Ag3In2CoO6 (C2/m)

Ag3In2CoO6 was derived from NaCoO2 (R-3m) by replacing 66.7% of the Co by In in an ordered pattern, then replacing Na by Ag.

VASP relaxed the cell in r2SCAN, with PBE PAW potentials (O, Co, Ag, In_d), a 520 eV cutoff, Gaussian smearing of 0.1 eV. That geometry also served for the hybrid HSE03 (VASP). A copy was also relaxed with PBEsol (VASP) and the machine-learned potential PET-OMAD-S.

Computing times, on virtual CPUs of a shared Intel Xeon server
Method | k-points | One run
r2SCAN (VASP) | 7×7×6 | not given
r2SCAN (GPAW) | 7×7×6 | 12 min on 8 CPUs
PBEsol (VASP) | 7×7×6 | not given
LAK (VASP) | 7×7×6 | not given
HSE03 (VASP) | 4×4×4 | not given
PET-OMAD-S | n/a | under 1 s on 1 CPU
One run is the wall time to compute the 12-atom cell from scratch, at fixed geometry with those k-points, plus any analysis of its bands, orbitals and charges, which differs between methods.

The cell's proportions changed by 89% as it relaxed. The properties listed below are for a state with no moment on Co.

The crystal is monoclinic, C2/m (No. 12), with a = 5.445 Å, b = 9.450 Å, c = 6.498 Å, β = 106.3°. Its sites are O 8j (0.094, 0.150, 0.334), 4i (0.644, 0, 0.334); Ag 4g (0, 0.155, 0), 2b (0, 1/2, 0); In 4h (0, 0.333, 1/2); Co 2c (0, 0, 1/2). In has 6 O at 2.17 to 2.18 Å; Co has 6 O at 1.94 Å.

Property | Method and value
Band gap (eV) | r2SCAN gives 1.05, HSE03 gives 1.94, PBEsol gives 0.40
Formation energy (eV/atom) | r2SCAN gives −1.152, PBEsol gives −0.990
Volume per atom (Å³) | r2SCAN gives 13.37, PBEsol gives 13.19, PET-OMAD-S gives 13.22
Bulk modulus (GPa) | PET-OMAD-S gives 133
Harmonic-mean electron mass (m_e) | r2SCAN gives 0.410, PBEsol gives 0.409
Harmonic-mean hole mass (m_e) | r2SCAN gives 1.02, PBEsol gives 1.20

In r2SCAN the gap is indirect; the valence edge is mainly Co d, Ag d and O p.

At 0 K, PET-OMAD-S finds no imaginary vibration in a supercell of 48 atoms.